Relaxed structures: TiNiCuZn

The amount of Fe in TiNiCuZn was varied, by putting it in place of one Ni atom in cells of 32 and 16 atoms. In each cell the atoms and the lattice relaxed.

TiNiCuZn (P4mm), relaxed in PBEsol (Quantum ESPRESSO):
{"group": "P4mm", "cell": {"a": 2.995, "c": 5.703}, "sites": [["Cu", "1a", 0, 0, 0.507], ["Ni", "1a", 0, 0, 0.0112], ["Ti", "1b", 0.5, 0.5, 0.2328], ["Zn", "1b", 0.5, 0.5, 0.7491]]}

TiNiCuZn (P4mm), relaxed in MS2 (GPAW):
{"group": "P4mm", "cell": {"a": 2.989, "c": 5.745}, "sites": [["Cu", "1a", 0, 0, 0.5107], ["Ni", "1a", 0, 0, 0.0055], ["Ti", "1b", 0.5, 0.5, 0.2339], ["Zn", "1b", 0.5, 0.5, 0.7499]]}

Fe substituting for Ni in TiNiCuZn (P4mm), 12.5% Fe, relaxed in PBE (VASP):
{"group": "I4mm", "cell": {"a": 8.53, "c": 11.835}, "sites": [["Cu", "2a", 0, 0, 0.2507], ["Cu", "2a", 0, 0, 0.7446], ["Cu", "4b", 0, 0.5, 0.2602], ["Cu", "8c", 0.2497, 0.2497, 0.7535], ["Fe", "2a", 0, 0, 0.0244], ["Ni", "2a", 0, 0, 0.5146], ["Ni", "4b", 0, 0.5, 0.4937], ["Ni", "8c", 0.2474, 0.2474, 0.5039], ["Ti", "8d", 0, 0.2473, 0.1156], ["Ti", "8d", 0, 0.2569, 0.6151], ["Zn", "8d", 0, 0.2401, 0.8761], ["Zn", "8d", 0, 0.2428, 0.3753]]}

Fe substituting for Ni in TiNiCuZn (P4mm), 25% Fe, relaxed in PBE (VASP):
{"group": "I4mm", "cell": {"a": 6.025, "c": 11.828}, "sites": [["Cu", "2a", 0, 0, 0.2559], ["Cu", "2a", 0, 0, 0.754], ["Cu", "4b", 0, 0.5, 0.2534], ["Fe", "2a", 0, 0, 0.0234], ["Ni", "2a", 0, 0, 0.4933], ["Ni", "4b", 0, 0.5, 0.0013], ["Ti", "8c", 0.2482, 0.2482, 0.1152], ["Zn", "8c", 0.2442, 0.2442, 0.8757]]}

Fe substituting for Ni in TiNiCuZn (P4mm), 25% Fe, relaxed in PBEsol (Quantum ESPRESSO):
{"group": "I4mm", "cell": {"a": 5.923, "c": 11.605}, "sites": [["Cu", "2a", 0, 0, 0.2563], ["Cu", "2a", 0, 0, 0.7562], ["Cu", "4b", 0, 0.5, 0.2549], ["Fe", "2a", 0, 0, 0.0224], ["Ni", "2a", 0, 0, 0.4901], ["Ni", "4b", 0, 0.5, 0.4997], ["Ti", "8c", 0.2491, 0.2491, 0.1159], ["Zn", "8c", 0.2443, 0.2443, 0.8755]]}

Fe substituting for Ni in TiNiCuZn (P4mm), 25% Fe, relaxed in MS2 (GPAW):
{"group": "I4mm", "cell": {"a": 5.945, "c": 11.552}, "sites": [["Cu", "2a", 0, 0, 0.2567], ["Cu", "2a", 0, 0, 0.756], ["Cu", "4b", 0, 0.5, 0.2558], ["Fe", "2a", 0, 0, 0.0039], ["Ni", "2a", 0, 0, 0.5052], ["Ni", "4b", 0, 0.5, 0.4994], ["Ti", "8c", 0.2466, 0.2466, 0.1169], ["Zn", "8c", 0.2483, 0.2483, 0.375]]}
